Relaxed structures: K2TlGaF6

In K2TlGaF6, one F atom in 18 was replaced by H, Se or Br. All runs used one cell of 30 atoms, in which the atoms and the lattice relaxed.

K2TlGaF6 (R-3), relaxed in r2SCAN:
{"group": "R-3", "cell": {"a": 6.395, "c": 14.541}, "sites": [["F", "18f", 0.0322, 0.7753, 0.5759], ["Ga", "3b", 0, 0, 0.5], ["K", "6c", 0, 0, 0.2634], ["Tl", "3a", 0, 0, 0]]}

K2TlGaF6 (R-3), relaxed in r2SCAN+rVV10:
{"group": "R-3", "cell": {"a": 6.363, "c": 14.342}, "sites": [["F", "18f", 0.0321, 0.7743, 0.5765], ["Ga", "3b", 0, 0, 0.5], ["K", "6c", 0, 0, 0.2615], ["Tl", "3a", 0, 0, 0]]}

H substituting for F in K2TlGaF6 (R-3), 1 in 18, relaxed in r2SCAN:
30
Lattice="-6.2909 -0.0248 -0.0129 3.1237 -5.4925 0.126 0.0299 -0.3201 14.5783" pbc="T T T"
Tl 0.143 -0.283 0.17
K -0.009 -4.048 1.072
F -2.163 -0.995 1.092
F -4.559 -2.161 1.192
F -2.426 -3.554 1.951
Ga -3.157 -1.891 2.46
F -3.91 -0.236 2.959
F -1.752 -1.612 3.712
F -4.144 -2.78 3.828
K -3.176 -5.223 4.069
Tl -0.165 -3.48 4.786
K -3.178 -1.643 6.08
F 0.414 -1.234 6.061
F 1.48 -4.978 6.462
F -2.171 -4.176 6.509
Ga -3.238 -5.486 7.514
F -1.07 -1.428 8.239
F -4.72 -0.571 8.311
K -0.092 -3.876 8.553
H -3.597 -4.426 8.666
Tl -3.14 -2.081 9.732
F 0.651 -5.221 10.787
K -6.171 -0.278 10.913
F -1.456 -3.614 11.164
F 1.073 -2.656 11.415
Ga 0.083 -4.079 12.191
F -0.922 -5.477 13.008
F 1.618 -4.602 13.198
K -3.121 -2.459 13.423
F -0.493 -2.88 13.551

H substituting for F in K2TlGaF6 (R-3), 1 in 18, relaxed in PBEsol:
30
Lattice="-6.3385 -0.0395 -0.0467 3.135 -5.4545 0.1037 0.1073 -0.2141 14.6066" pbc="T T T"
Tl 0.087 -0.171 0.117
K -0.042 -3.892 1.061
F -2.209 -0.886 1.098
F -4.648 -1.98 1.179
F -2.53 -3.506 1.76
Ga -3.197 -1.849 2.427
F -3.864 -0.194 3.096
F -4.2 -2.809 3.738
F -1.731 -1.726 3.655
K -3.219 -5.236 3.974
Tl -0.15 -3.486 4.904
K -3.254 -1.602 5.944
F 0.423 -1.214 6.062
F -2.306 -4.088 6.343
F 1.455 -5.018 6.592
Ga -3.191 -5.434 7.48
F -4.574 -0.472 8.159
F -0.816 -1.409 8.442
H -3.497 -4.352 8.644
K 0.085 -3.848 8.7
Tl -3.055 -2.061 9.619
F 0.68 -5.285 10.926
K -6.188 -0.278 10.875
F -1.443 -3.618 11.135
F 1.093 -2.651 11.196
Ga 0.122 -3.964 12.189
F -0.862 -5.279 13.172
F 1.689 -4.342 13.224
F -0.431 -2.63 13.438
K -3.062 -2.274 13.458

H substituting for F in K2TlGaF6 (R-3), 1 in 18, relaxed in r2SCAN+rVV10:
30
Lattice="-6.2492 -0.0254 -0.0052 3.1021 -5.4571 0.1353 0.0124 -0.3561 14.4158" pbc="T T T"
Tl -6.077 -0.303 0.175
K 0.011 -4.039 1.073
F -2.124 -0.997 1.086
F -4.507 -2.184 1.153
F -2.376 -3.541 1.967
Ga -3.136 -1.887 2.441
F -3.922 -0.243 2.904
F -1.764 -1.579 3.716
F -4.138 -2.77 3.798
K -3.173 -5.192 4.04
Tl -0.194 -3.477 4.717
K -3.174 -1.645 6.044
F 0.4 -1.245 5.99
F 1.451 -4.939 6.384
F -2.16 -4.154 6.461
Ga -3.239 -5.46 7.452
F -1.098 -1.435 8.143
F -4.712 -0.582 8.248
K -0.104 -3.857 8.453
H -3.607 -4.405 8.603
Tl -3.142 -2.1 9.64
F 0.648 -5.206 10.647
K -6.14 -0.311 10.799
F -1.459 -3.614 11.04
F 1.065 -2.66 11.316
Ga 0.075 -4.092 12.064
F -0.932 -5.498 12.858
F 1.606 -4.637 13.064
K -3.101 -2.491 13.263
F -0.503 -2.908 13.43

H substituting for F in K2TlGaF6 (R-3), 1 in 18, relaxed in HSE06:
30
Lattice="-6.3762 -0.0299 -0.0407 3.1623 -5.5349 0.1104 0.0937 -0.2393 14.8248" pbc="T T T"
Tl 0.072 -0.268 0.119
K -0.052 -4.011 1.086
F -2.254 -0.951 1.1
F -4.675 -2.071 1.261
F -2.535 -3.549 1.848
Ga -3.203 -1.888 2.474
F -3.883 -0.23 3.096
F -1.724 -1.703 3.67
F -4.156 -2.819 3.839
K -3.196 -5.287 4.069
Tl -0.112 -3.49 4.934
K -3.213 -1.63 6.084
F 0.454 -1.204 6.166
F -2.254 -4.166 6.521
F 1.52 -5.071 6.64
Ga -3.212 -5.508 7.594
F -4.668 -0.494 8.335
F -0.896 -1.414 8.468
H -3.554 -4.437 8.757
K 0.01 -3.887 8.752
Tl -3.107 -2.043 9.835
F 0.687 -5.24 11.015
K -6.225 -0.224 11.045
F -1.446 -3.627 11.343
F 1.071 -2.633 11.516
Ga 0.111 -4.036 12.375
F -0.86 -5.427 13.248
F 1.671 -4.478 13.39
F -0.468 -2.81 13.717
K -3.129 -2.375 13.671

Se substituting for F in K2TlGaF6 (R-3), 1 in 18, spin-polarized, relaxed in r2SCAN:
30
Lattice="-6.4275 0.1871 0.1792 3.3775 -5.5743 -0.2269 -0.4235 0.3692 15.0995" pbc="T T T"
F -4.498 -1.386 1.294
F -2.469 -3.157 1.434
K 0.262 -3.667 1.476
F -1.92 -0.517 1.486
Ga -3.045 -1.668 2.508
K -2.947 -5.27 3.544
F -4.157 -2.819 3.53
F -3.619 -0.171 3.533
F -1.573 -2.027 3.659
Tl 0.182 -3.489 5.376
F 2.168 -5.207 5.551
K -3.036 -1.665 5.867
F -5.474 -0.903 6.397
F -2.009 -3.929 6.824
Ga -6.536 0.218 7.464
F -1.323 -1.286 7.815
Se 1.704 -3.924 8.354
F -5.554 -0.072 9.104
K -1.203 -3.308 9.316
Tl -4.021 -1.54 10.184
F 0.268 -2.196 11.154
K -0.792 0.219 11.535
F -0.087 -4.954 11.617
F -2.082 -3.232 11.906
Ga -0.32 -3.32 12.623
F 1.493 -3.432 13.135
F -0.684 -1.705 13.565
F -0.834 -4.322 14.131
K -3.376 -1.277 14.15
Tl -3.264 -4.894 14.973

Se substituting for F in K2TlGaF6 (R-3), 1 in 18, spin-polarized, relaxed in PBEsol:
30
Lattice="-6.4098 0.1654 0.1975 3.3504 -5.5634 -0.2229 -0.4653 0.3301 15.1031" pbc="T T T"
F -4.515 -1.454 1.302
K 0.236 -3.706 1.5
F -2.466 -3.21 1.464
F -1.94 -0.552 1.488
Ga -3.057 -1.711 2.53
F -3.645 -0.202 3.546
K -2.976 -5.3 3.589
F -4.168 -2.862 3.568
F -1.574 -2.049 3.69
Tl 0.174 -3.478 5.463
F 2.11 -5.218 5.555
K -3.04 -1.673 5.877
F -5.474 -0.94 6.471
F -2.022 -3.946 6.836
Ga -6.555 0.205 7.508
F -1.357 -1.295 7.842
Se 1.669 -3.888 8.31
F -5.592 -0.055 9.184
K -1.193 -3.315 9.315
Tl -4.015 -1.546 10.132
F 0.309 -2.233 11.16
K -0.788 0.201 11.515
F -0.102 -4.991 11.601
F -2.104 -3.235 11.818
Ga -0.363 -3.352 12.613
F 1.43 -3.5 13.214
F -0.749 -1.717 13.531
F -0.966 -4.355 14.1
K -3.441 -1.328 14.164
Tl -3.339 -4.982 15.03

Se substituting for F in K2TlGaF6 (R-3), 1 in 18, spin-polarized, relaxed in r2SCAN+rVV10:
30
Lattice="-6.3661 0.2004 0.1542 3.357 -5.5423 -0.2199 -0.3667 0.3891 14.8962" pbc="T T T"
F -4.452 -1.322 1.268
F -2.436 -3.106 1.372
K 0.27 -3.609 1.461
F -1.864 -0.475 1.463
Ga -2.995 -1.629 2.463
K -2.876 -5.224 3.449
F -4.108 -2.785 3.475
F -3.552 -0.142 3.508
F -1.52 -2.026 3.595
Tl 0.197 -3.479 5.285
F 2.166 -5.19 5.459
K -3 -1.662 5.786
F -5.411 -0.889 6.312
F -1.953 -3.899 6.734
Ga -0.115 0.033 7.204
F -1.339 -1.271 7.74
Se 1.696 -3.858 8.216
F -5.526 -0.055 9.018
K -1.171 -3.287 9.202
Tl -3.909 -1.483 9.997
F 0.315 -2.164 10.984
K -0.737 0.221 11.337
F -0.06 -4.921 11.436
F -2.026 -3.18 11.779
Ga -0.249 -3.283 12.45
F 1.573 -3.406 12.908
F -0.587 -1.677 13.409
K -3.275 -1.245 13.92
F -0.713 -4.285 13.965
Tl -3.165 -4.8 14.709

Br substituting for F in K2TlGaF6 (R-3), 1 in 18, relaxed in r2SCAN:
30
Lattice="-6.3496 0.14 0.1552 3.2939 -5.6532 -0.2751 -0.353 0.5301 15.1075" pbc="T T T"
F -2.597 -3.115 1.29
F -4.56 -1.236 1.421
K 0.193 -3.594 1.515
F -1.918 -0.478 1.483
Ga -3.033 -1.663 2.487
F -4.097 -2.867 3.507
F -1.5 -2.141 3.516
F -3.478 -0.211 3.635
K -6.224 0.197 3.634
Tl 0.253 -3.667 5.242
F 2.195 -5.376 5.497
K -2.885 -1.8 5.85
F -5.321 -1.105 6.314
F -1.948 -4.159 6.706
Ga 0.025 -0.116 7.233
F -1.238 -1.327 7.83
Br 1.852 -3.827 8.285
F -5.41 -0.158 9.035
K -1.142 -3.458 9.173
Tl -3.877 -1.515 10.598
F 0.121 -2.211 11.017
K -0.736 0.211 11.267
F 0.183 -4.807 11.868
F -2.084 -3.473 11.874
Ga -0.356 -3.141 12.629
F 1.422 -2.856 13.219
F -0.943 -1.473 13.322
F -0.812 -4.004 14.244
K -3.355 -0.876 14.273
Tl -3.33 -4.582 14.68

Br substituting for F in K2TlGaF6 (R-3), 1 in 18, relaxed in PBEsol:
30
Lattice="-6.3526 0.1373 0.1878 3.2948 -5.6481 -0.2641 -0.432 0.4542 15.1084" pbc="T T T"
F -2.58 -3.129 1.328
K 0.176 -3.626 1.386
F -4.611 -1.301 1.421
F -1.997 -0.47 1.524
Ga -3.093 -1.695 2.527
F -4.158 -2.933 3.522
F -1.566 -2.125 3.594
F -3.599 -0.251 3.676
K -6.295 0.178 3.729
Tl 0.202 -3.668 5.199
F 2.118 -5.385 5.531
K -2.948 -1.796 5.912
F -5.414 -1.157 6.397
F -1.958 -4.176 6.702
Ga -0.033 -0.097 7.262
F -1.31 -1.295 7.912
Br 1.894 -3.833 8.277
F -5.42 -0.138 9.084
K -1.054 -3.453 9.17
Tl -3.787 -1.488 10.47
F 0.29 -2.255 11.107
K -0.693 0.165 11.288
F -2.061 -3.435 11.686
F 0.166 -4.887 11.863
Ga -0.4 -3.223 12.633
F -1.003 -1.548 13.331
F 1.285 -3.051 13.494
F -1.07 -4.148 14.155
K -3.464 -0.999 14.273
Tl -3.475 -4.758 14.848

Br substituting for F in K2TlGaF6 (R-3), 1 in 18, relaxed in r2SCAN+rVV10:
30
Lattice="-6.2941 0.1442 0.1301 3.269 -5.6014 -0.2691 -0.294 0.5496 14.9496" pbc="T T T"
F -2.548 -3.096 1.265
F -4.504 -1.212 1.364
F -1.858 -0.466 1.445
K 0.21 -3.552 1.512
Ga -2.985 -1.635 2.443
F -4.059 -2.825 3.462
F -1.462 -2.115 3.481
F -3.434 -0.176 3.575
K -6.149 0.226 3.566
Tl 0.233 -3.618 5.184
F 2.164 -5.32 5.426
K -2.874 -1.768 5.783
F -5.287 -1.078 6.233
F -1.933 -4.093 6.634
Ga -0.003 -0.096 7.174
F -1.27 -1.303 7.772
Br 1.82 -3.783 8.195
F -5.376 -0.149 8.946
K -1.131 -3.421 9.092
Tl -3.776 -1.466 10.447
F 0.155 -2.154 10.875
K -0.678 0.252 11.16
F 0.193 -4.765 11.684
F -2.029 -3.386 11.804
Ga -0.27 -3.093 12.485
F 1.538 -2.847 12.981
F -0.801 -1.426 13.225
F -0.662 -3.961 14.105
K -3.236 -0.876 14.087
Tl -3.192 -4.536 14.497

Br substituting for F in K2TlGaF6 (R-3), 1 in 18, relaxed in HSE06:
30
Lattice="-6.4343 0.1545 0.2103 3.3506 -5.7368 -0.3031 -0.4833 0.5272 15.3761" pbc="T T T"
K 0.202 -3.668 1.45
F -2.594 -3.136 1.37
F -4.619 -1.321 1.458
F -2.014 -0.48 1.571
Ga -3.11 -1.7 2.565
F -4.167 -2.937 3.562
F -1.592 -2.124 3.639
F -3.624 -0.262 3.71
K -6.381 0.208 3.802
Tl 0.232 -3.722 5.322
F 2.198 -5.441 5.61
K -2.961 -1.807 5.982
F -5.428 -1.097 6.463
F -2.024 -4.204 6.82
Ga -6.42 0.038 7.542
F -1.239 -1.331 7.942
Br 1.852 -3.913 8.45
F -5.49 -0.113 9.174
K -1.168 -3.465 9.33
Tl -4.011 -1.523 10.732
F 0.102 -2.235 11.275
K -0.829 0.211 11.528
F -2.147 -3.511 11.979
F 0.134 -4.848 12.12
Ga -0.472 -3.194 12.856
F -1.108 -1.534 13.538
F 1.25 -2.926 13.607
F -1.048 -4.088 14.432
K -3.543 -0.89 14.556
Tl -3.517 -4.658 15.064
